Relaxed structures: Cu2RhAl3

In Cu2RhAl3, a fraction x of the Al atoms was replaced by Ti. Every composition used one cell of 12 atoms with 6 of these sites, and the atoms and the lattice relaxed.

Cu2RhAl3 (P4/mmm), relaxed in r2SCAN (VASP):
{"group": "P4/mmm", "cell": {"a": 3.009, "c": 8.644}, "sites": [["Al", "1d", 0.5, 0.5, 0.5], ["Al", "2h", 0.5, 0.5, 0.1665], ["Cu", "2g", 0, 0, 0.3346], ["Rh", "1a", 0, 0, 0]]}

Cu4Rh2TiAl5 (I4/mmm), relaxed in PBEsol (Quantum ESPRESSO):
{"group": "I4/mmm", "cell": {"a": 4.139, "c": 18.392}, "sites": [["Al", "2a", 0, 0, 0], ["Al", "4e", 0, 0, 0.1692], ["Al", "4e", 0, 0, 0.3351], ["Cu", "8g", 0, 0.5, 0.0863], ["Rh", "4d", 0, 0.5, 0.25], ["Ti", "2b", 0, 0, 0.5]]}

Cu2RhTi2Al (I4/mmm), relaxed in PBEsol (Quantum ESPRESSO):
{"group": "I4/mmm", "cell": {"a": 4.144, "c": 19.117}, "sites": [["Al", "4e", 0, 0, 0.1647], ["Cu", "8g", 0, 0.5, 0.0873], ["Rh", "4d", 0, 0.5, 0.25], ["Ti", "2a", 0, 0, 0], ["Ti", "2b", 0, 0, 0.5], ["Ti", "4e", 0, 0, 0.3328]]}

Cu4Rh2Ti5Al (I4mm), spin-polarized, relaxed in PBEsol (Quantum ESPRESSO):
{"group": "I4mm", "cell": {"a": 4.233, "c": 18.655}, "sites": [["Al", "2a", 0, 0, 0.9141], ["Cu", "4b", 0, 0.5, 0.166], ["Cu", "4b", 0, 0.5, 0.3362], ["Rh", "4b", 0, 0.5, 0.4998], ["Ti", "2a", 0, 0, 0.082], ["Ti", "2a", 0, 0, 0.2469], ["Ti", "2a", 0, 0, 0.4139], ["Ti", "2a", 0, 0, 0.5863], ["Ti", "2a", 0, 0, 0.7528]]}

Cu2RhTi3 (P4/mmm), spin-polarized, relaxed in r2SCAN (VASP):
{"group": "P4/mmm", "cell": {"a": 3.088, "c": 9.124}, "sites": [["Cu", "2g", 0, 0, 0.3286], ["Rh", "1a", 0, 0, 0], ["Ti", "1d", 0.5, 0.5, 0.5], ["Ti", "2h", 0.5, 0.5, 0.1706]]}

Cu2RhTi3 (P4/mmm), spin-polarized, relaxed in PBEsol (Quantum ESPRESSO):
{"group": "P4/mmm", "cell": {"a": 3.079, "c": 8.931}, "sites": [["Cu", "2g", 0, 0, 0.3332], ["Rh", "1a", 0, 0, 0], ["Ti", "1d", 0.5, 0.5, 0.5], ["Ti", "2h", 0.5, 0.5, 0.1699]]}
